Relaxed structures: Ga3PAsSb

In Ga3PAsSb, one Ga atom in 12 (next to 1 As and 3 Sb) was replaced by Be, Zn or Hg. All runs used one cell of 24 atoms, in which the atoms and the lattice relaxed.

Ga3PAsSb (P3m1), relaxed in r2SCAN (GPAW):
{"group": "P3m1", "cell": {"a": 4.075, "c": 10.0}, "sites": [["As", "1a", 0, 0, 0.4078], ["Ga", "1a", 0, 0, 0.6528], ["Ga", "1b", "1/3", "2/3", 0.0178], ["Ga", "1c", "2/3", "1/3", 0.328], ["P", "1c", "2/3", "1/3", 0.09], ["Sb", "1b", "1/3", "2/3", 0.7535]]}

Ga3PAsSb (P3m1), relaxed in revPBE (SIESTA):
{"group": "P3m1", "cell": {"a": 4.184, "c": 10.258}, "sites": [["As", "1a", 0, 0, 0.4073], ["Ga", "1a", 0, 0, 0.6527], ["Ga", "1b", "1/3", "2/3", 0.0192], ["Ga", "1c", "2/3", "1/3", 0.3267], ["P", "1c", "2/3", "1/3", 0.0901], ["Sb", "1b", "1/3", "2/3", 0.754]]}

Be substituting for Ga (next to 1 As and 3 Sb) in Ga3PAsSb (P3m1), 1 in 12, relaxed in LDA (VASP):
{"group": "P3m1", "cell": {"a": 7.931, "c": 9.877}, "sites": [["As", "1a", 0, 0, 0.4226], ["As", "3d", 0.5001, 0.0003, 0.4077], ["Be", "1a", 0, 0, 0.6442], ["Ga", "1b", "1/3", "2/3", 0.3242], ["Ga", "1c", "2/3", "1/3", 0.0222], ["Ga", "3d", 0.0082, 0.5041, 0.6512], ["Ga", "3d", 0.166, 0.3321, 0.0159], ["Ga", "3d", 0.3268, 0.1634, 0.3294], ["P", "1b", "1/3", "2/3", 0.0863], ["P", "3d", 0.332, 0.166, 0.0924], ["Sb", "1c", "2/3", "1/3", 0.7561], ["Sb", "3d", 0.1542, 0.3084, 0.7514]]}

Zn substituting for Ga (next to 1 As and 3 Sb) in Ga3PAsSb (P3m1), 1 in 12, relaxed in LDA (VASP):
{"group": "P3m1", "cell": {"a": 7.972, "c": 9.971}, "sites": [["As", "1a", 0, 0, 0.4049], ["As", "3d", 0.5002, 0.0004, 0.4087], ["Ga", "1b", "1/3", "2/3", 0.3282], ["Ga", "1c", "2/3", "1/3", 0.0176], ["Ga", "3d", 0.0046, 0.5023, 0.651], ["Ga", "3d", 0.1672, 0.3344, 0.02], ["Ga", "3d", 0.3321, 0.1661, 0.3259], ["P", "1b", "1/3", "2/3", 0.0931], ["P", "3d", 0.3346, 0.1673, 0.0907], ["Sb", "1c", "2/3", "1/3", 0.7543], ["Sb", "3d", 0.162, 0.324, 0.7576], ["Zn", "1a", 0, 0, 0.6399]]}

Hg substituting for Ga (next to 1 As and 3 Sb) in Ga3PAsSb (P3m1), 1 in 12, relaxed in LDA (VASP):
{"group": "P3m1", "cell": {"a": 8.014, "c": 10.064}, "sites": [["As", "1a", 0, 0, 0.3868], ["As", "3d", 0.5002, 0.0004, 0.4098], ["Ga", "1b", "1/3", "2/3", 0.3312], ["Ga", "1c", "2/3", "1/3", 0.0141], ["Ga", "3d", 0.0016, 0.5008, 0.6511], ["Ga", "3d", 0.1681, 0.3361, 0.0238], ["Ga", "3d", 0.3373, 0.1686, 0.323], ["Hg", "1a", 0, 0, 0.6347], ["P", "1b", "1/3", "2/3", 0.0987], ["P", "3d", 0.3371, 0.1686, 0.0893], ["Sb", "1c", "2/3", "1/3", 0.7533], ["Sb", "3d", 0.1696, 0.3392, 0.7634]]}

Hg substituting for Ga (next to 1 As and 3 Sb) in Ga3PAsSb (P3m1), 1 in 12, relaxed in r2SCAN (GPAW):
{"group": "P3m1", "cell": {"a": 8.122, "c": 10.179}, "sites": [["As", "1a", 0, 0, 0.3867], ["As", "3d", 0.5002, 0.0004, 0.4104], ["Ga", "1b", "1/3", "2/3", 0.3322], ["Ga", "1c", "2/3", "1/3", 0.0131], ["Ga", "3d", 0.0014, 0.5007, 0.6524], ["Ga", "3d", 0.1682, 0.3363, 0.0225], ["Ga", "3d", 0.337, 0.1685, 0.3237], ["Hg", "1a", 0, 0, 0.6344], ["P", "1b", "1/3", "2/3", 0.0988], ["P", "3d", 0.3371, 0.1685, 0.0891], ["Sb", "1c", "2/3", "1/3", 0.7526], ["Sb", "3d", 0.1699, 0.3398, 0.7627]]}

Hg substituting for Ga (next to 1 As and 3 Sb) in Ga3PAsSb (P3m1), 1 in 12, relaxed in revPBE (SIESTA):
{"group": "P3m1", "cell": {"a": 8.337, "c": 10.438}, "sites": [["As", "1a", 0, 0, 0.3882], ["As", "3d", 0.5003, 0.0006, 0.4093], ["Ga", "1b", "1/3", "2/3", 0.3308], ["Ga", "1c", "2/3", "1/3", 0.0149], ["Ga", "3d", 0.0013, 0.5007, 0.652], ["Ga", "3d", 0.1683, 0.3365, 0.0235], ["Ga", "3d", 0.3362, 0.1681, 0.3224], ["Hg", "1a", 0, 0, 0.636], ["P", "1b", "1/3", "2/3", 0.0986], ["P", "3d", 0.3368, 0.1684, 0.0892], ["Sb", "1c", "2/3", "1/3", 0.7532], ["Sb", "3d", 0.1698, 0.3395, 0.7629]]}
